Relaxed structures: CaPd12

In CaPd12, one Pd atom in 36 (10-fold site) was replaced by Co or Ni. All runs used one cell of 39 atoms, in which the atoms and the lattice relaxed.

CaPd12 (P6/mmm), relaxed in PBEsol:
{"group": "P6/mmm", "cell": {"a": 5.189, "c": 8.944}, "sites": [["Ca", "1a", 0, 0, 0], ["Pd", "2c", "1/3", "2/3", 0], ["Pd", "2d", "1/3", "2/3", 0.5], ["Pd", "2e", 0, 0, 0.3562], ["Pd", "6i", 0, 0.5, 0.2488]]}

Co substituting for Pd (10-fold site) in CaPd12 (P6/mmm), 1 in 36, spin-polarized, relaxed in r2SCAN:
{"group": "Cmm2", "cell": {"a": 9.026, "b": 15.705, "c": 9.003}, "sites": [["Ca", "2a", 0, 0, 0.996], ["Ca", "4e", 0, 0.3311, 0.9965], ["Co", "2b", 0, 0.5, 0.2561], ["Pd", "2a", 0, 0, 0.3475], ["Pd", "2a", 0, 0, 0.6374], ["Pd", "2b", 0, 0.5, 0.7518], ["Pd", "4c", 0.25, 0.25, 0.2496], ["Pd", "4c", 0.25, 0.25, 0.7516], ["Pd", "4d", 0.1596, 0.5, 0.0046], ["Pd", "4d", 0.1614, 0.5, 0.4975], ["Pd", "4e", 0, 0.1659, 0.7507], ["Pd", "4e", 0, 0.1663, 0.2509], ["Pd", "4e", 0, 0.3328, 0.6438], ["Pd", "4e", 0, 0.3382, 0.3548], ["Pd", "8f", 0.1668, 0.1659, 0.0013], ["Pd", "8f", 0.1693, 0.165, 0.5], ["Pd", "8f", 0.2443, 0.4169, 0.2484], ["Pd", "8f", 0.2494, 0.4171, 0.753]]}

Co substituting for Pd (10-fold site) in CaPd12 (P6/mmm), 1 in 36, spin-polarized, relaxed in PBEsol:
{"group": "Cmm2", "cell": {"a": 8.948, "b": 15.541, "c": 8.937}, "sites": [["Ca", "2a", 0, 0, 0.9968], ["Ca", "4e", 0, 0.3316, 0.9971], ["Co", "2b", 0, 0.5, 0.2544], ["Pd", "2a", 0, 0, 0.3494], ["Pd", "2a", 0, 0, 0.6385], ["Pd", "2b", 0, 0.5, 0.7519], ["Pd", "4c", 0.25, 0.25, 0.2501], ["Pd", "4c", 0.25, 0.25, 0.7518], ["Pd", "4d", 0.1596, 0.5, 0.0043], ["Pd", "4d", 0.161, 0.5, 0.4975], ["Pd", "4e", 0, 0.1659, 0.7509], ["Pd", "4e", 0, 0.1669, 0.2513], ["Pd", "4e", 0, 0.3325, 0.6421], ["Pd", "4e", 0, 0.3392, 0.3536], ["Pd", "8f", 0.1668, 0.1661, 0.0014], ["Pd", "8f", 0.1693, 0.1649, 0.5003], ["Pd", "8f", 0.2449, 0.4172, 0.2482], ["Pd", "8f", 0.249, 0.417, 0.753]]}

Ni substituting for Pd (10-fold site) in CaPd12 (P6/mmm), 1 in 36, spin-polarized, relaxed in r2SCAN:
{"group": "Cmm2", "cell": {"a": 9.025, "b": 15.692, "c": 8.999}, "sites": [["Ca", "2a", 0, 0, 0.9967], ["Ca", "4e", 0, 0.3317, 0.9997], ["Ni", "2b", 0, 0.5, 0.251], ["Pd", "2a", 0, 0, 0.348], ["Pd", "2a", 0, 0, 0.6375], ["Pd", "2b", 0, 0.5, 0.7523], ["Pd", "4c", 0.25, 0.25, 0.2489], ["Pd", "4c", 0.25, 0.25, 0.7518], ["Pd", "4d", 0.1595, 0.5, 0.4973], ["Pd", "4d", 0.1609, 0.5, 0.0035], ["Pd", "4e", 0, 0.1658, 0.2496], ["Pd", "4e", 0, 0.1659, 0.7511], ["Pd", "4e", 0, 0.333, 0.6453], ["Pd", "4e", 0, 0.3357, 0.3568], ["Pd", "8f", 0.1672, 0.1656, 0.0011], ["Pd", "8f", 0.1683, 0.1657, 0.4996], ["Pd", "8f", 0.2423, 0.4171, 0.249], ["Pd", "8f", 0.2497, 0.4171, 0.752]]}

Ni substituting for Pd (10-fold site) in CaPd12 (P6/mmm), 1 in 36, spin-polarized, relaxed in PBEsol:
{"group": "Cmm2", "cell": {"a": 8.93, "b": 15.559, "c": 8.934}, "sites": [["Ca", "2b", 0, 0.5, 0.0021], ["Ca", "4e", 0, 0.1679, 0], ["Ni", "2a", 0, 0, 0.7493], ["Pd", "2a", 0, 0, 0.2481], ["Pd", "2b", 0, 0.5, 0.3608], ["Pd", "2b", 0, 0.5, 0.649], ["Pd", "4c", 0.25, 0.25, 0.2481], ["Pd", "4c", 0.25, 0.25, 0.7508], ["Pd", "4d", 0.1599, 0, 0.5027], ["Pd", "4d", 0.1608, 0, 0.9968], ["Pd", "4e", 0, 0.1635, 0.6441], ["Pd", "4e", 0, 0.1669, 0.3564], ["Pd", "4e", 0, 0.3338, 0.2496], ["Pd", "4e", 0, 0.3342, 0.7495], ["Pd", "8f", 0.1667, 0.3341, 0.9991], ["Pd", "8f", 0.1697, 0.3347, 0.5001], ["Pd", "8f", 0.2439, 0.0828, 0.7517], ["Pd", "8f", 0.2496, 0.0829, 0.2478]]}
